Computed properties of Nb4B2SnAs (P-6m2)

The starting structure is a calculated one from the Open Quantum Materials Database.

How was it computed?
The geometry is from r2SCAN (our DFT code, 500 eV cutoff) under symmetry constraints. Values from PBEsol (our DFT code) follow a separate relaxation.

Computing times, on virtual CPUs of a shared AMD EPYC server
Method | k-points | One run
r2SCAN (our DFT code) | 13×13×3 | 53 s on 1 CPU
PBEsol (our DFT code) | 13×13×3 | 30 s on 1 CPU
TM (VASP) | 13×13×3 | not given
rSCAN (VASP) | 13×13×3 | not given
HSE06 (our DFT code) | 11×11×3 | 46 s on 6 CPUs
HISS (our DFT code) | 11×11×3 | 47 s on 6 CPUs
One run is the wall time to compute the 8-atom cell from scratch, at fixed geometry with those k-points, plus any analysis of its bands, orbitals and charges, which differs between methods.

The resistivity is only the part that phonons cause in a perfect, ordered crystal, by the Boltzmann equation with harmonic phonons and no thermal expansion. In tests, half of 74 compounds measured 1.1 to 2 times r2SCAN's value, or 1.2 to 2.1 times PBEsol's, in part from their defects. A quarter measured more, carbides often several times as much, and a few about a third less than was computed. The mean over directions is the inverse of the mean conductivity, and is near a polycrystal's value.

What does the calculation predict?
Property | Method and value
Formation energy (eV/atom) | r2SCAN gives −0.648, PBEsol gives −0.631
Volume per atom (Å³) | r2SCAN gives 15.69, PBEsol gives 15.33
Resistivity from phonons at 300 K (mean over directions), in μΩ cm | r2SCAN gives 27.6, PBEsol gives 25.3
Bulk modulus (GPa) | PBEsol gives 182

It has no band gap in r2SCAN, and the states at the Fermi level are mainly Nb d. It has none in HSE06 or HISS either.

What is known of its stability?
At 0 K, r2SCAN finds no imaginary vibration in a supercell of 400 atoms.

Where are the atoms?
data_Nb4B2SnAs
_symmetry_space_group_name_H-M 'P-6m2'
_symmetry_Int_Tables_number 187
_cell_length_a 3.349
_cell_length_b 3.349
_cell_length_c 12.924
_cell_angle_alpha 90
_cell_angle_beta 90
_cell_angle_gamma 120
loop_
_atom_site_label
_atom_site_fract_x
_atom_site_fract_y
_atom_site_fract_z
B1 0.3333 0.6667 0.2651
As1 0 0 0.5
Nb1 0.6667 0.3333 0.3607
Nb2 0 0 0.1737
Sn1 0.6667 0.3333 0